Relaxed structures: Ta11NbCr4

A uniaxial stress strained Ta11NbCr4 along [111]. Positive strain is tensile. The atoms and the rest of the lattice relaxed, so that the only stress is the imposed one.

Ta11NbCr4 (Pm-3m), -2% uniaxial strain along [111], relaxed in r2SCAN (VASP):
{"group": "R-3m", "cell": {"a": 9.128, "c": 10.86}, "sites": [["Cr", "3b", 0, 0, 0.5], ["Cr", "9d", 0, 0.5, 0.5], ["Nb", "3a", 0, 0, 0], ["Ta", "6c", 0, 0, 0.2501], ["Ta", "9e", 0, 0.5, 0], ["Ta", "18h", 0.0006, 0.5003, 0.7484]]}

Ta11NbCr4 (Pm-3m), -2% uniaxial strain along [111], relaxed in PBEsol (VASP):
{"group": "R-3m", "cell": {"a": 9.06, "c": 10.784}, "sites": [["Cr", "3b", 0, 0, 0.5], ["Cr", "9d", 0, 0.5, 0.5], ["Nb", "3a", 0, 0, 0], ["Ta", "6c", 0, 0, 0.2501], ["Ta", "9e", 0, 0.5, 0], ["Ta", "18h", 0.0006, 0.5003, 0.7486]]}

Ta11NbCr4 (Pm-3m), -1% uniaxial strain along [111], relaxed in r2SCAN (VASP):
{"group": "R-3m", "cell": {"a": 9.088, "c": 10.971}, "sites": [["Cr", "3a", 0, 0, 0], ["Cr", "9e", 0, 0.5, 0], ["Nb", "3b", 0, 0, 0.5], ["Ta", "6c", 0, 0, 0.2503], ["Ta", "9d", 0, 0.5, 0.5], ["Ta", "18h", 0.0008, 0.5004, 0.2491]]}

Ta11NbCr4 (Pm-3m), -1% uniaxial strain along [111], relaxed in PBEsol (VASP):
{"group": "R-3m", "cell": {"a": 9.023, "c": 10.894}, "sites": [["Cr", "3a", 0, 0, 0], ["Cr", "9e", 0, 0.5, 0], ["Nb", "3b", 0, 0, 0.5], ["Ta", "6c", 0, 0, 0.2503], ["Ta", "9d", 0, 0.5, 0.5], ["Ta", "18h", 0.0007, 0.5004, 0.2492]]}

Ta11NbCr4 (Pm-3m), +1% uniaxial strain along [111], relaxed in r2SCAN (VASP):
{"group": "R-3m", "cell": {"a": 9.01, "c": 11.192}, "sites": [["Cr", "3b", 0, 0, 0.5], ["Cr", "9d", 0, 0.5, 0.5], ["Nb", "3a", 0, 0, 0], ["Ta", "6c", 0, 0, 0.249], ["Ta", "9e", 0, 0.5, 0], ["Ta", "18h", 0.001, 0.5005, 0.7504]]}

Ta11NbCr4 (Pm-3m), +1% uniaxial strain along [111], relaxed in PBEsol (VASP):
{"group": "R-3m", "cell": {"a": 8.949, "c": 11.114}, "sites": [["Cr", "3b", 0, 0, 0.5], ["Cr", "9d", 0, 0.5, 0.5], ["Nb", "3a", 0, 0, 0], ["Ta", "6c", 0, 0, 0.2491], ["Ta", "9e", 0, 0.5, 0], ["Ta", "18h", 0.001, 0.5005, 0.7504]]}

Ta11NbCr4 (Pm-3m), +2% uniaxial strain along [111], relaxed in r2SCAN (VASP):
{"group": "R-3m", "cell": {"a": 8.974, "c": 11.303}, "sites": [["Cr", "3b", 0, 0, 0.5], ["Cr", "9d", 0, 0.5, 0.5], ["Nb", "3a", 0, 0, 0], ["Ta", "6c", 0, 0, 0.2487], ["Ta", "9e", 0, 0.5, 0], ["Ta", "18h", 0.0012, 0.5006, 0.7509]]}

Ta11NbCr4 (Pm-3m), +2% uniaxial strain along [111], relaxed in PBEsol (VASP):
{"group": "R-3m", "cell": {"a": 8.915, "c": 11.225}, "sites": [["Cr", "3b", 0, 0, 0.5], ["Cr", "9d", 0, 0.5, 0.5], ["Nb", "3a", 0, 0, 0], ["Ta", "6c", 0, 0, 0.2488], ["Ta", "9e", 0, 0.5, 0], ["Ta", "18h", 0.0011, 0.5006, 0.7508]]}

Ta11NbCr4 (Pm-3m), +2% uniaxial strain along [111], other dimensions held, relaxed in r2SCAN (VASP):
{"group": "R-3m", "cell": {"a": 9.048, "c": 11.303}, "sites": [["Cr", "3b", 0, 0, 0.5], ["Cr", "9d", 0, 0.5, 0.5], ["Nb", "3a", 0, 0, 0], ["Ta", "6c", 0, 0, 0.2488], ["Ta", "9e", 0, 0.5, 0], ["Ta", "18h", 0.0011, 0.5005, 0.7506]]}

Ta11NbCr4 (Pm-3m), +2% uniaxial strain along [111], other dimensions held, relaxed in PBEsol (VASP):
{"group": "R-3m", "cell": {"a": 8.985, "c": 11.225}, "sites": [["Cr", "3b", 0, 0, 0.5], ["Cr", "9d", 0, 0.5, 0.5], ["Nb", "3a", 0, 0, 0], ["Ta", "6c", 0, 0, 0.2489], ["Ta", "9e", 0, 0.5, 0], ["Ta", "18h", 0.001, 0.5005, 0.7506]]}
